Relaxed structures: PtSSe

A uniaxial stress strained PtSSe along [001]. Positive strain is tensile. Indices refer to the conventional cell of the ordered crystal (C2/m). On the hexagonal axes of the simpler crystal in which S and Se aren't told apart, [001] is of the type <10-10>. The atoms and the rest of the lattice relaxed, so that the only stress is the imposed one.

PtSSe (C2/m), -0.5% uniaxial strain along [001], relaxed in PBE+D3(BJ) (VASP):
{"group": "C2/m", "cell": {"a": 11.56, "b": 3.672, "c": 6.313, "beta": 122.69}, "sites": [["Pt", "2a", 0, 0, 0], ["Pt", "2d", 0, 0.5, 0.5], ["S", "4i", 0.1174, 0, 0.7845], ["Se", "4i", 0.1403, 0.5, 0.3032]]}

PtSSe (C2/m), -1% uniaxial strain along [001], relaxed in PBE+D3(BJ) (VASP):
{"group": "C2/m", "cell": {"a": 11.587, "b": 3.678, "c": 6.281, "beta": 122.64}, "sites": [["Pt", "2a", 0, 0, 0], ["Pt", "2d", 0, 0.5, 0.5], ["S", "4i", 0.1175, 0, 0.7846], ["Se", "4i", 0.1403, 0.5, 0.3032]]}

PtSSe (C2/m), -1.5% uniaxial strain along [001], relaxed in PBE+D3(BJ) (VASP):
{"group": "C2/m", "cell": {"a": 11.612, "b": 3.683, "c": 6.25, "beta": 122.53}, "sites": [["Pt", "2a", 0, 0, 0], ["Pt", "2d", 0, 0.5, 0.5], ["S", "4i", 0.1174, 0, 0.4503], ["Se", "4i", 0.1401, 0.5, 0.9771]]}

PtSSe (C2/m), -1.5% uniaxial strain along [001], other dimensions held, relaxed in PBE+D3(BJ) (VASP):
{"group": "C2/m", "cell": {"a": 11.486, "b": 3.667, "c": 6.25, "beta": 122.37}, "sites": [["Pt", "2a", 0, 0, 0], ["Pt", "2d", 0, 0.5, 0.5], ["S", "4i", 0.1187, 0, 0.7846], ["Se", "4i", 0.1416, 0.5, 0.303]]}
